Relaxed structures: MgCu2TiS4

In MgCu2TiS4, every S atom was replaced by O, Se or Te. Each began in the structure of MgCu2TiS4, and the atoms and the lattice relaxed within its symmetry.

MgCu2TiS4 (I-4), relaxed in HSE06 (VASP):
{"group": "I-4", "cell": {"a": 5.401, "c": 10.864}, "sites": [["Cu", "2a", 0, 0, 0], ["Cu", "2d", 0, 0.5, 0.75], ["Mg", "2b", 0, 0, 0.5], ["S", "8g", 0.2354, 0.7532, 0.1307], ["Ti", "2c", 0, 0.5, 0.25]]}

MgCu2TiS4 (I-4), relaxed in PBEsol (VASP):
{"group": "I-4", "cell": {"a": 5.337, "c": 10.756}, "sites": [["Cu", "2a", 0, 0, 0], ["Cu", "2d", 0, 0.5, 0.75], ["Mg", "2b", 0, 0, 0.5], ["S", "8g", 0.2363, 0.763, 0.1306], ["Ti", "2c", 0, 0.5, 0.25]]}

MgCu2TiS4 (I-4), relaxed in MS2 (GPAW):
{"group": "I-4", "cell": {"a": 5.376, "c": 10.891}, "sites": [["Cu", "2a", 0, 0, 0], ["Cu", "2d", 0, 0.5, 0.75], ["Mg", "2b", 0, 0, 0.5], ["S", "8g", 0.238, 0.7589, 0.1297], ["Ti", "2c", 0, 0.5, 0.25]]}

MgCu2TiS4 (I-4), relaxed in LDA (SIESTA):
{"group": "I-4", "cell": {"a": 5.305, "c": 10.71}, "sites": [["Cu", "2a", 0, 0, 0], ["Cu", "2d", 0, 0.5, 0.75], ["Mg", "2b", 0, 0, 0.5], ["S", "8g", 0.2359, 0.7633, 0.1308], ["Ti", "2c", 0, 0.5, 0.25]]}

MgCu2TiO4 (I-4), unstable to distortion according to a learned potential, relaxed in PBEsol (VASP):
{"group": "I-4", "cell": {"a": 4.502, "c": 9.262}, "sites": [["Cu", "2a", 0, 0, 0], ["Cu", "2d", 0, 0.5, 0.75], ["Mg", "2b", 0, 0, 0.5], ["O", "8g", 0.223, 0.2606, 0.37], ["Ti", "2c", 0, 0.5, 0.25]]}

MgCu2TiO4 (I-4), unstable to distortion according to a learned potential, relaxed in r2SCAN (VASP):
{"group": "I-4", "cell": {"a": 4.551, "c": 9.201}, "sites": [["Cu", "2a", 0, 0, 0], ["Cu", "2d", 0, 0.5, 0.75], ["Mg", "2b", 0, 0, 0.5], ["O", "8g", 0.2183, 0.2597, 0.3703], ["Ti", "2c", 0, 0.5, 0.25]]}

MgCu2TiSe4 (I-4), relaxed in PBEsol (VASP):
{"group": "I-4", "cell": {"a": 5.636, "c": 11.266}, "sites": [["Cu", "2a", 0, 0, 0], ["Cu", "2d", 0, 0.5, 0.75], ["Mg", "2b", 0, 0, 0.5], ["Se", "8g", 0.2362, 0.2366, 0.8695], ["Ti", "2c", 0, 0.5, 0.25]]}

MgCu2TiSe4 (I-4), relaxed in r2SCAN (VASP):
{"group": "I-4", "cell": {"a": 5.672, "c": 11.35}, "sites": [["Cu", "2a", 0, 0, 0], ["Cu", "2d", 0, 0.5, 0.75], ["Mg", "2b", 0, 0, 0.5], ["Se", "8g", 0.2377, 0.76, 0.1298], ["Ti", "2c", 0, 0.5, 0.25]]}

MgCu2TiTe4 (I-4), relaxed in HSE06 (VASP):
{"group": "I-4", "cell": {"a": 6.158, "c": 12.186}, "sites": [["Cu", "2a", 0, 0, 0], ["Cu", "2d", 0, 0.5, 0.75], ["Mg", "2b", 0, 0, 0.5], ["Te", "8g", 0.2365, 0.762, 0.1303], ["Ti", "2c", 0, 0.5, 0.25]]}

MgCu2TiTe4 (I-4), relaxed in PBEsol (VASP):
{"group": "I-4", "cell": {"a": 6.104, "c": 12.018}, "sites": [["Cu", "2a", 0, 0, 0], ["Cu", "2d", 0, 0.5, 0.75], ["Mg", "2b", 0, 0, 0.5], ["Te", "8g", 0.2298, 0.237, 0.8695], ["Ti", "2c", 0, 0.5, 0.25]]}

MgCu2TiTe4 (I-4), relaxed in r2SCAN (VASP):
{"group": "I-4", "cell": {"a": 6.145, "c": 12.168}, "sites": [["Cu", "2a", 0, 0, 0], ["Cu", "2d", 0, 0.5, 0.75], ["Mg", "2b", 0, 0, 0.5], ["Te", "8g", 0.2332, 0.2382, 0.8703], ["Ti", "2c", 0, 0.5, 0.25]]}

MgCu2TiTe4 (I-4), relaxed in MS2 (GPAW):
{"group": "I-4", "cell": {"a": 6.099, "c": 12.058}, "sites": [["Cu", "2a", 0, 0, 0], ["Cu", "2d", 0, 0.5, 0.75], ["Mg", "2b", 0, 0, 0.5], ["Te", "8g", 0.2279, 0.2383, 0.8702], ["Ti", "2c", 0, 0.5, 0.25]]}

MgCu2TiTe4 (I-4), relaxed in LDA (SIESTA):
{"group": "I-4", "cell": {"a": 6.077, "c": 12.01}, "sites": [["Cu", "2a", 0, 0, 0], ["Cu", "2d", 0, 0.5, 0.75], ["Mg", "2b", 0, 0, 0.5], ["Te", "8g", 0.2313, 0.2369, 0.8694], ["Ti", "2c", 0, 0.5, 0.25]]}

MgCu2TiSe4 (I-4), held on the lattice of MgCu2TiS4, relaxed in HSE06 (VASP):
{"group": "I-4", "cell": {"a": 5.401, "c": 10.866}, "sites": [["Cu", "2a", 0, 0, 0], ["Cu", "2d", 0, 0.5, 0.75], ["Mg", "2b", 0, 0, 0.5], ["Se", "8g", 0.2395, 0.2407, 0.8713], ["Ti", "2c", 0, 0.5, 0.25]]}

MgCu2TiSe4 (I-4), held on the lattice of MgCu2TiS4, relaxed in PBEsol (VASP):
{"group": "I-4", "cell": {"a": 5.337, "c": 10.756}, "sites": [["Cu", "2a", 0, 0, 0], ["Cu", "2d", 0, 0.5, 0.75], ["Mg", "2b", 0, 0, 0.5], ["Se", "8g", 0.2337, 0.2415, 0.8716], ["Ti", "2c", 0, 0.5, 0.25]]}

MgCu2TiSe4 (I-4), held on the lattice of MgCu2TiS4, relaxed in r2SCAN (VASP):
{"group": "I-4", "cell": {"a": 5.376, "c": 10.833}, "sites": [["Cu", "2a", 0, 0, 0], ["Cu", "2d", 0, 0.5, 0.75], ["Mg", "2b", 0, 0, 0.5], ["Se", "8g", 0.2357, 0.2423, 0.872], ["Ti", "2c", 0, 0.5, 0.25]]}
